Relaxed structures: Ga4AlAs5

One point defect at a time was put into Ga4AlAs5: Ga vacancy (site 1 of 4); As vacancy (site 4 of 5). The perfect cell has 30 atoms. Its lattice was held, and the atoms relaxed.

Ga4AlAs5 (Cm), relaxed in PBEsol (VASP):
{"group": "Cm", "cell": {"a": 6.941, "b": 4.007, "c": 16.509, "beta": 98.06}, "sites": [["Al", "2a", 0.3, 0.5, 0.4002], ["As", "2a", 0.0502, 0.5, 0.6503], ["As", "2a", 0.15, 0, 0.4501], ["As", "2a", 0.2499, 0.5, 0.2498], ["As", "2a", 0.35, 0, 0.0498], ["As", "2a", 0.4498, 0.5, 0.85], ["Ga", "2a", 0.0001, 0, 0.9999], ["Ga", "2a", 0.0999, 0.5, 0.8001], ["Ga", "2a", 0.2002, 0, 0.6003], ["Ga", "2a", 0.3999, 0, 0.1995]]}

A neutral Ga vacancy (site 1 of 4) in Ga4AlAs5 (Cm), 30-atom cell, relaxed in PBEsol (VASP):
29
Lattice="0 -6.941 0 -6.011 3.4705 0 2.0037 -1.1568 -16.3459" pbc="T T T"
Ga -0.001 -4.628 -16.3
Ga -2.003 -1.155 -16.3
As -4.006 -2.565 -15.661
As 0.219 -2.189 -15.661
As -2.214 1.279 -15.65
Ga -4.002 -2.337 -13.198
Ga 0.023 -2.307 -13.198
Ga -2.011 1.161 -13.193
As -1.992 -3.47 -12.325
As -4.002 -0.01 -12.325
As 0.003 -0.002 -12.316
Al -1.996 -3.467 -9.838
Al -4.007 -0.009 -9.838
Al -0.004 0.002 -9.827
As 0.002 -4.624 -8.986
As -2.006 -1.16 -8.986
As -4.002 2.31 -9.004
Ga -0.002 -4.623 -6.5
Ga -2.008 -1.157 -6.5
Ga -4.008 2.314 -6.513
As -4.021 -2.322 -5.669
As 0.001 -2.298 -5.669
As -1.997 1.153 -5.67
Ga -4.081 -2.349 -3.172
Ga -0.007 -2.232 -3.172
Ga -1.945 1.123 -3.178
As -2.01 -3.467 -2.426
As -4.014 0.004 -2.426
As -0.011 0.006 -2.121

A neutral As vacancy (site 4 of 5) in Ga4AlAs5 (Cm), 30-atom cell, spin-polarized, relaxed in PBEsol (VASP):
29
Lattice="0 -6.941 0 -6.011 3.4705 0 2.0037 -1.1568 -16.3459" pbc="T T T"
Ga 0.051 -4.607 -16.287
Ga -1.901 -1.216 -16.271
Ga -3.999 2.259 -16.287
As -3.955 -2.32 -15.503
As -1.972 1.114 -15.503
As 0.101 -2.372 -15.28
Ga -3.918 -2.272 -13.044
Ga -1.995 1.058 -13.044
Ga 0.416 -2.554 -12.689
As 0.068 -6.977 -12.256
As -1.939 -3.511 -12.256
Al -4.194 0.108 -10.206
Al -0.098 -6.866 -9.818
Al -2.117 -3.423 -9.818
As -2.191 -1.048 -9.156
As -0.059 -4.533 -9.06
As -4.119 2.317 -9.06
Ga -0.008 -4.581 -6.585
Ga -2.086 -1.109 -6.643
Ga -4.051 2.297 -6.585
As -2.02 -5.755 -5.76
As -4.04 -2.314 -5.76
As -0.064 -2.277 -5.748
Ga -4.006 -2.314 -3.279
Ga -0.006 -2.31 -3.257
Ga -2.003 1.156 -3.279
As 0 -6.935 -2.424
As -2.009 -3.474 -2.424
As -3.989 -0.01 -2.423
